Relaxed structures: Pd2Te2SeS

The Se and Te atoms of Pd2Te2SeS were arranged in different patterns on the sites that they share. All patterns used one cell of 12 atoms with 6 of these sites, and the atoms and the lattice relaxed.

Pd2Te2SeS (P3m1), P3m1 order with 50% unlike pairs, relaxed in PBE+D3(BJ) (GPAW):
{"group": "P3m1", "cell": {"a": 3.86, "c": 9.549}, "sites": [["Pd", "1c", "2/3", "1/3", 0.0136], ["Pd", "1c", "2/3", "1/3", 0.5009], ["S", "1a", 0, 0, 0.1342], ["Se", "1a", 0, 0, 0.6362], ["Te", "1b", "1/3", "2/3", 0.3507], ["Te", "1b", "1/3", "2/3", 0.8644]]}

Pd2Te2SeS (P3m1), P3m1 order with 25% unlike pairs, relaxed in PBE+D3(BJ) (GPAW):
{"group": "P3m1", "cell": {"a": 3.871, "c": 19.085}, "sites": [["Pd", "1c", "2/3", "1/3", 0.0163], ["Pd", "1c", "2/3", "1/3", 0.246], ["Pd", "1c", "2/3", "1/3", 0.4998], ["Pd", "1c", "2/3", "1/3", 0.7422], ["S", "1a", 0, 0, 0.0752], ["S", "1a", 0, 0, 0.5585], ["Se", "1b", "1/3", "2/3", 0.1804], ["Se", "1b", "1/3", "2/3", 0.4349], ["Te", "1a", 0, 0, 0.3198], ["Te", "1a", 0, 0, 0.8187], ["Te", "1b", "1/3", "2/3", 0.665], ["Te", "1b", "1/3", "2/3", 0.9433]]}

Pd2Te2SeS (P3m1), P3m1 order with 12% unlike pairs, relaxed in PBE+D3(BJ) (GPAW):
{"group": "P3m1", "cell": {"a": 3.861, "c": 19.123}, "sites": [["Pd", "1c", "2/3", "1/3", 0.0149], ["Pd", "1c", "2/3", "1/3", 0.2578], ["Pd", "1c", "2/3", "1/3", 0.4969], ["Pd", "1c", "2/3", "1/3", 0.7397], ["S", "1a", 0, 0, 0.0754], ["S", "1a", 0, 0, 0.5549], ["Se", "1a", 0, 0, 0.3245], ["Se", "1b", "1/3", "2/3", 0.4323], ["Te", "1a", 0, 0, 0.8168], ["Te", "1b", "1/3", "2/3", 0.1837], ["Te", "1b", "1/3", "2/3", 0.6627], ["Te", "1b", "1/3", "2/3", 0.9403]]}
